Relaxed structures: CaY2ZrO6

Shear strain was applied to CaY2ZrO6 between [0001] and [11-20]. The strain is the decrease of the right angle between them, in hundredths of a radian. Only the atoms relaxed in the strained cells.

CaY2ZrO6 (R3), relaxed in PBEsol (VASP):
{"group": "R3", "cell": {"a": 5.682, "c": 14.843}, "sites": [["Ca", "3a", 0, 0, 0.9998], ["O", "9b", 0.0114, 0.37, 0.781], ["O", "9b", 0.0596, 0.6761, 0.2747], ["Y", "3a", 0, 0, 0.2191], ["Y", "3a", 0, 0, 0.7212], ["Zr", "3a", 0, 0, 0.5087]]}

CaY2ZrO6 (R3), +2.25% shear strain between [0001] and [11-20], relaxed in HSE06 (VASP):
10
Lattice="-4.9594 2.7921 1.6442 -4.9917 -0.0558 -3.2885 -5.0239 -2.9037 1.6442" pbc="T T T"
O -8.244 0.987 -1.532
O -5.882 -0.915 -1.348
O -8.281 -1.932 -0.162
Y -11.708 -0.129 -0.002
Zr -7.346 -0.086 -0.002
Y -4.185 -0.043 0.001
O -5.872 1.516 -0.043
O -5.871 -0.808 1.397
Ca -4.964 2.786 1.642
O -8.259 0.683 1.693

CaY2ZrO6 (R3), +2.25% shear strain between [0001] and [11-20], relaxed in PBEsol (VASP):
10
Lattice="-4.9156 2.7854 1.6403 -4.9476 -0.0557 -3.2806 -4.9795 -2.8968 1.6403" pbc="T T T"
O -8.178 0.997 -1.529
O -5.824 -0.909 -1.349
O -8.219 -1.933 -0.174
Y -11.591 -0.129 -0.002
Zr -7.292 -0.086 -0.001
Y -4.137 -0.043 0.001
O -5.817 1.514 -0.034
O -5.814 -0.811 1.391
Ca -4.92 2.78 1.638
O -8.197 0.672 1.7

CaY2ZrO6 (R3), +2.25% shear strain between [0001] and [11-20], relaxed in r2SCAN (VASP):
10
Lattice="-4.9562 2.8004 1.6491 -4.9884 -0.056 -3.2982 -5.0207 -2.9123 1.6491" pbc="T T T"
O -8.244 0.995 -1.535
O -5.876 -0.914 -1.357
O -8.285 -1.938 -0.17
Y -11.689 -0.13 -0.002
Zr -7.349 -0.086 -0.001
Y -4.175 -0.043 0.001
O -5.868 1.523 -0.036
O -5.866 -0.816 1.399
Ca -4.953 2.795 1.647
O -8.262 0.679 1.702

CaY2ZrO6 (R3), +4.5% shear strain between [0001] and [11-20], relaxed in HSE06 (VASP):
10
Lattice="-4.9272 2.7363 1.6442 -4.9917 -0.1116 -3.2885 -5.0561 -2.9595 1.6442" pbc="T T T"
O -8.227 0.9 -1.543
O -5.889 -0.992 -1.35
O -8.3 -2.01 -0.155
Y -11.708 -0.258 -0.004
Zr -7.346 -0.172 -0.003
Y -4.184 -0.087 0.002
O -5.868 1.447 -0.033
O -5.868 -0.869 1.395
Ca -4.935 2.724 1.638
O -8.256 0.586 1.697

CaY2ZrO6 (R3), +4.5% shear strain between [0001] and [11-20], relaxed in PBEsol (VASP):
10
Lattice="-4.8836 2.7298 1.6403 -4.9476 -0.1113 -3.2806 -5.0115 -2.9525 1.6403" pbc="T T T"
O -8.157 0.909 -1.542
O -5.829 -0.987 -1.351
O -8.24 -2.01 -0.167
Y -11.591 -0.258 -0.003
Zr -7.292 -0.171 -0.003
Y -4.136 -0.087 0.001
O -5.815 1.446 -0.023
O -5.809 -0.87 1.389
Ca -4.891 2.719 1.635
O -8.195 0.573 1.704

CaY2ZrO6 (R3), +4.5% shear strain between [0001] and [11-20], relaxed in r2SCAN (VASP):
10
Lattice="-4.924 2.7444 1.6491 -4.9884 -0.1119 -3.2982 -5.0529 -2.9683 1.6491" pbc="T T T"
O -8.224 0.907 -1.547
O -5.882 -0.992 -1.359
O -8.305 -2.016 -0.163
Y -11.689 -0.259 -0.003
Zr -7.349 -0.173 -0.003
Y -4.174 -0.087 0.002
O -5.865 1.455 -0.025
O -5.863 -0.876 1.397
Ca -4.924 2.734 1.644
O -8.259 0.58 1.706

CaY2ZrO6 (R3), +6.75% shear strain between [0001] and [11-20], relaxed in HSE06 (VASP):
10
Lattice="-4.895 2.6805 1.6442 -4.9917 -0.1674 -3.2885 -5.0884 -3.0153 1.6442" pbc="T T T"
O -8.209 0.812 -1.554
O -5.896 -1.07 -1.352
O -8.319 -2.087 -0.147
Y -11.708 -0.387 -0.005
Zr -7.346 -0.258 -0.004
Y -4.181 -0.13 0.003
O -5.865 1.379 -0.024
O -5.864 -0.93 1.392
Ca -4.908 2.662 1.635
O -8.252 0.488 1.701

CaY2ZrO6 (R3), +6.75% shear strain between [0001] and [11-20], relaxed in PBEsol (VASP):
10
Lattice="-4.8517 2.6741 1.6403 -4.9476 -0.167 -3.2806 -5.0434 -3.0081 1.6403" pbc="T T T"
O -8.137 0.821 -1.556
O -5.835 -1.065 -1.353
O -8.26 -2.087 -0.16
Y -11.591 -0.386 -0.005
Zr -7.292 -0.257 -0.004
Y -4.134 -0.13 0.002
O -5.814 1.379 -0.011
O -5.805 -0.93 1.387
Ca -4.864 2.658 1.632
O -8.193 0.475 1.708

CaY2ZrO6 (R3), +6.75% shear strain between [0001] and [11-20], relaxed in r2SCAN (VASP):
10
Lattice="-4.8918 2.6884 1.6491 -4.9884 -0.1679 -3.2982 -5.0851 -3.0243 1.6491" pbc="T T T"
O -8.204 0.817 -1.559
O -5.889 -1.07 -1.361
O -8.326 -2.094 -0.156
Y -11.688 -0.389 -0.005
Zr -7.349 -0.259 -0.003
Y -4.172 -0.13 0.003
O -5.863 1.387 -0.014
O -5.859 -0.936 1.394
Ca -4.897 2.672 1.641
O -8.256 0.482 1.71
